Relaxed structures: LaBiRu2O6

One point defect at a time was put into LaBiRu2O6: O vacancy (site 3 of 3); Ru vacancy. The perfect cell has 30 atoms. Its lattice was held, and the atoms relaxed.

LaBiRu2O6 (Imm2), spin-polarized, relaxed in r2SCAN:
{"group": "Imm2", "cell": {"a": 5.513, "b": 7.923, "c": 5.682}, "sites": [["Bi", "2b", 0, 0.5, 0.9701], ["La", "2a", 0, 0, 0.006], ["O", "2a", 0, 0, 0.5975], ["O", "2b", 0, 0.5, 0.4015], ["O", "8e", 0.2433, 0.3132, 0.756], ["Ru", "4d", 0, 0.2505, 0.5005]]}

LaBiRu2O6 (Imm2), spin-polarized, relaxed in PBEsol (doubtful):
{"group": "Imm2", "cell": {"a": 5.433, "b": 7.859, "c": 5.673}, "sites": [["Bi", "2b", 0, 0.5, 0.0236], ["La", "2a", 0, 0, 0.9936], ["O", "2a", 0, 0, 0.4037], ["O", "2b", 0, 0.5, 0.5984], ["O", "8e", 0.2446, 0.3127, 0.2455], ["Ru", "4d", 0, 0.2509, 0.4993]]}

A neutral O vacancy (site 3 of 3) in LaBiRu2O6 (Imm2), 30-atom cell, spin-polarized, relaxed in r2SCAN:
{"group": "Imm2", "cell": {"a": 7.923, "b": 16.539, "c": 5.682}, "sites": [["Bi", "2b", 0, 0.5, 0.4935], ["Bi", "4d", 0, 0.1401, 0.5001], ["La", "2a", 0, 0, 0.0098], ["La", "4d", 0, 0.3457, 0.0017], ["O", "2b", 0, 0.5, 0.9434], ["O", "4d", 0, 0.1567, 0.9057], ["O", "4d", 0, 0.34, 0.5873], ["O", "8e", 0.1967, 0.423, 0.28], ["O", "8e", 0.1985, 0.0876, 0.2505], ["O", "8e", 0.2076, 0.263, 0.2092], ["Ru", "4c", 0.2226, 0, 0.5217], ["Ru", "8e", 0.2497, 0.3292, 0.4912]]}

A neutral O vacancy (site 3 of 3) in LaBiRu2O6 (Imm2), 30-atom cell, spin-polarized, relaxed in PBEsol (doubtful):
{"group": "Imm2", "cell": {"a": 7.859, "b": 16.299, "c": 5.673}, "sites": [["Bi", "2b", 0, 0.5, 0.503], ["Bi", "4d", 0, 0.1384, 0.498], ["La", "2a", 0, 0, 0.9993], ["La", "4d", 0, 0.342, 0.0076], ["O", "2b", 0, 0.5, 0.935], ["O", "4d", 0, 0.1602, 0.9014], ["O", "4d", 0, 0.3431, 0.5925], ["O", "8e", 0.1959, 0.4217, 0.2737], ["O", "8e", 0.197, 0.0841, 0.2401], ["O", "8e", 0.1991, 0.2573, 0.2257], ["Ru", "4c", 0.2268, 0, 0.5166], ["Ru", "8e", 0.2491, 0.3288, 0.494]]}

A neutral Ru vacancy in LaBiRu2O6 (Imm2), 30-atom cell, spin-polarized, relaxed in r2SCAN:
29
Lattice="0 0 -5.6825 0 7.9235 0 8.2696 -3.9617 -2.8412" pbc="T T T"
O 7.067 -1.61 -7.358
O 7.171 1.622 -7.298
O 4.237 -1.721 -7.006
O 4.513 1.822 -6.906
O 2.757 3.992 -6.063
La 5.523 -0.041 -5.768
Ru 8.116 -1.993 -5.657
Bi 0.484 3.625 -5.681
Bi 5.029 3.625 -5.681
Ru 2.757 5.963 -5.653
O 2.757 -0.013 -5.268
O 8.066 -0.012 -5.139
O 6.612 -2.34 -4.456
O 6.716 2.351 -4.517
O 1.48 5.5 -4.195
O 4.033 5.5 -4.195
O 1.441 2.331 -3.932
O 4.072 2.331 -3.932
O 0.264 0.011 -3.365
O 5.249 0.011 -3.365
Bi 2.757 0.576 -3.267
Ru 5.499 -1.976 -2.891
La 8.26 3.921 -2.927
Ru 0.014 5.947 -2.891
Ru 5.667 1.969 -2.815
La 2.757 4.087 -2.781
O 5.717 3.95 -2.298
O 1.276 6.202 -1.323
O 1 1.822 -1.223

A neutral Ru vacancy in LaBiRu2O6 (Imm2), 30-atom cell, spin-polarized, relaxed in PBEsol (doubtful):
29
Lattice="0 0 -5.6733 0 7.8594 0 8.1495 -3.9297 -2.8367" pbc="T T T"
O 6.859 -1.433 -7.262
O 7.009 1.728 -7.164
O 4.145 -1.773 -7.09
O 4.387 1.78 -6.92
O 2.716 3.922 -6.085
La 5.36 -0.034 -5.751
Bi 0.467 3.585 -5.696
Bi 4.966 3.585 -5.696
Ru 2.716 5.9 -5.706
Ru 7.944 -1.995 -5.63
O 2.716 -0.024 -5.251
O 7.893 0.002 -5.127
O 6.723 2.497 -4.425
O 6.574 -2.202 -4.327
O 1.437 5.383 -4.259
O 3.996 5.383 -4.259
O 1.361 2.284 -3.927
O 4.072 2.284 -3.927
O 0.291 0 -3.355
O 5.142 0 -3.355
Bi 2.716 0.535 -3.197
Ru 5.422 -1.958 -2.885
Ru 0.011 5.901 -2.885
Ru 5.639 1.935 -2.793
La 2.716 4.009 -2.805
O 5.69 3.931 -2.29
O 1.288 6.086 -1.416
O 1.046 1.78 -1.247
La 0.073 -0.034 -0.078
